SrMn3Ge4O12 (Im-3)

The starting structure is that of SrCu3Sn4O12 (Im-3), with Cu replaced by Mn, and Sn replaced by Ge.

VASP relaxed the atoms and the lattice in PBE+U, with PBE PAW potentials (O, Mn_pv, Ge_d, Sr_sv), a 520 eV cutoff, Gaussian smearing of 0.05 eV, U = 3.9 eV on Mn d and 4×4×4 k-points along the computed cell's own vectors. r2SCAN was run once at that geometry, with no U, from the same starting spins. The spins are collinear and spin–orbit coupling is left out, so no moment has an orbital part. An atom's moment is the part within a sphere round it, so the atoms' moments needn't add up to the cell's. In a test, such moments on V to Ni lay typically 0.2 to 0.4 μB from measured ordered moments. In a test, a search of spin orders like the one below ended with antiparallel spins for three in four known antiferromagnets, and with parallel ones for seven in eight ferromagnets.

Computing times, on virtual CPUs of a shared Intel Xeon server
Method | k-points | Work | Runs | Total CPU time
PBE+U (VASP) | 4×4×4 | 1 cell of 20 atoms, relaxed | 5 | 46 min
r2SCAN (VASP) | 4×4×4 | 1 cell of 20 atoms, fixed geometry | 1 | 38 min
A total includes any relaxation, mostly from another method's geometry, and further runs for band edges, spin states, other properties or references, whose cells and meshes can differ.

The PBE+U formation energy is against the pure elements, each relaxed by the same method but with no U on Mn. It includes the fitted corrections of Wang et al. (2021) that the Materials Project uses: −0.687 eV for each O and −1.668 eV for each Mn. In a test on known compounds, such values lay typically 0.05 eV per atom from measured enthalpies, and over 0.18 in one case of ten. It doesn't show whether the crystal is stable against other compounds.

Property | Method and value
Net spin moment of the 20-atom cell | PBE+U gives 5.00 μB, r2SCAN gives 5.00 μB
Formation energy | PBE+U gives −2.151 eV/atom
Volume | PBE+U gives 10.53 Å³ per atom

In PBE+U the state given has antiparallel spins that don't cancel, and a gap at the computed k-points. Its spins started with sizes of 5 μB on Mn. The crystal was first relaxed from a start with parallel spins, and one other pattern of signs was then tried at that geometry. That lay 3 meV per atom of Mn below the first state, so it was relaxed in its turn and is the one given. The first had parallel spins, with a net moment of 15.00 μB for this cell. So small a difference leaves the true order open. The relaxation kept the symmetry of the atoms and their starting spins. Any distortions of under 0.02 Å were then averaged out.

The crystal is cubic (Im-3). Its 20-atom cell in extended XYZ format, in Å:
20
Lattice="-3.7481 3.7481 3.7481 3.7481 -3.7481 3.7481 3.7481 3.7481 -3.7481" pbc="T T T"
O 2.245 3.748 -1.535
O 1.503 0 5.283
O 2.245 3.748 1.535
O 0 2.213 1.503
O 2.213 1.503 0
O -1.535 2.245 3.748
O 0 5.283 1.503
O 1.535 2.245 3.748
O 1.503 0 2.213
O 3.748 1.535 2.245
O 5.283 1.503 0
O 3.748 -1.535 2.245
Mn 3.748 0 0
Mn 0 0 3.748
Mn 0 3.748 0
Ge 1.874 1.874 1.874
Ge -1.874 1.874 1.874
Ge 1.874 -1.874 1.874
Ge 1.874 1.874 -1.874
Sr 0 0 0

Spin moments in μB, in the same order of atoms:
PBE+U: 0.01 0.01 0.01 0.00 0.02 0.02 0.00 0.02 0.01 0.00 0.02 0.00 4.63 4.63 −4.63 0.00 0.00 0.00 0.00 0.00
r2SCAN: 0.01 0.01 0.01 0.00 0.03 0.03 0.00 0.03 0.01 0.00 0.03 0.00 4.55 4.56 −4.55 0.01 0.01 0.01 0.01 0.00